Orthorhombic SbTaH8 from first principles

This crystal was built from SbTaF8 (P2/m; itself made from VF4 by substitution) by replacing F by H.

Method
Structure relaxed by PBE+D3(BJ) in a DFT program.

Computing times, on virtual CPUs of a shared Intel Xeon (Granite Rapids) server
Method | k-points | One run
PBE+D3(BJ) | 7×5×8 | 25 s on 1 CPU
r2SCAN | 7×5×8 | 20 s on 1 CPU
One run is the wall time to compute the 10-atom cell from scratch, at fixed geometry with those k-points, plus any analysis of its bands, orbitals and charges, which differs between methods.

An atom moved by 1.3 Å as the cell relaxed, so its bonds may not be those that it was built with. The cell's proportions changed by 60% as it relaxed. A machine-learned potential finds that this structure, once disturbed, distorts and gains at least 158 meV per atom. The density of states is a broadened average over interpolated bands, and can be 20% or more from the value at the Fermi level itself.

Properties
Method | Formation energy (eV/atom) | Volume per atom (Å³) | Density of states at E_F (states/eV per atom)
PBE+D3(BJ) | 0.320 | 9.01 | 0.25

It has no band gap in PBE+D3(BJ), and the states at the Fermi level are mainly Ta d.

Stability
In PBE+D3(BJ) it is unstable against its elements.

Structure
data_SbTaH8
_symmetry_space_group_name_H-M 'Pmmm'
_symmetry_Int_Tables_number 47
_cell_length_a 3.007
_cell_length_b 4.949
_cell_length_c 6.052
_cell_angle_alpha 90
_cell_angle_beta 90
_cell_angle_gamma 90
loop_
_atom_site_label
_atom_site_fract_x
_atom_site_fract_y
_atom_site_fract_z
H1 0.3752 0.5 0.5
H2 0 0.2709 0.2586
H3 0.5 0.2619 0
Sb1 0 0 0.5
Ta1 0 0.5 0